Relaxed structures: GaBP2

In GaBP2, one Ga atom in 7 was replaced by Mg, Zn or In. All runs used one cell of 28 atoms, in which the atoms and the lattice relaxed.

Mg substituting for Ga in GaBP2 (R3m), 1 in 7, relaxed in LDA (VASP):
{"group": "R3", "cell": {"a": 9.146, "c": 17.808}, "sites": [["B", "3a", 0, 0, 0.5709], ["B", "9b", 0.0483, 0.8081, 0.2393], ["B", "9b", 0.1426, 0.4277, 0.5667], ["Ga", "9b", 0.0514, 0.8084, 0.737], ["Ga", "9b", 0.1469, 0.4242, 0.0694], ["Mg", "3a", 0, 0, 0.0586], ["P", "3a", 0, 0, 0.4601], ["P", "3a", 0, 0, 0.9265], ["P", "9b", 0.0458, 0.8123, 0.131], ["P", "9b", 0.0494, 0.8101, 0.6056], ["P", "9b", 0.1413, 0.4235, 0.4574], ["P", "9b", 0.143, 0.4268, 0.9384]]}

Zn substituting for Ga in GaBP2 (R3m), 1 in 7, relaxed in LDA (VASP):
{"group": "R3", "cell": {"a": 9.145, "c": 17.599}, "sites": [["B", "3a", 0, 0, 0.4296], ["B", "9b", 0.0475, 0.2369, 0.0974], ["B", "9b", 0.1427, 0.7145, 0.4298], ["Ga", "9b", 0.052, 0.2411, 0.5973], ["Ga", "9b", 0.1413, 0.7159, 0.9305], ["P", "3a", 0, 0, 0.0631], ["P", "3a", 0, 0, 0.5405], ["P", "9b", 0.0484, 0.2389, 0.729], ["P", "9b", 0.0489, 0.2394, 0.2078], ["P", "9b", 0.1427, 0.7148, 0.0623], ["P", "9b", 0.1476, 0.7125, 0.5398], ["Zn", "3a", 0, 0, 0.9352]]}
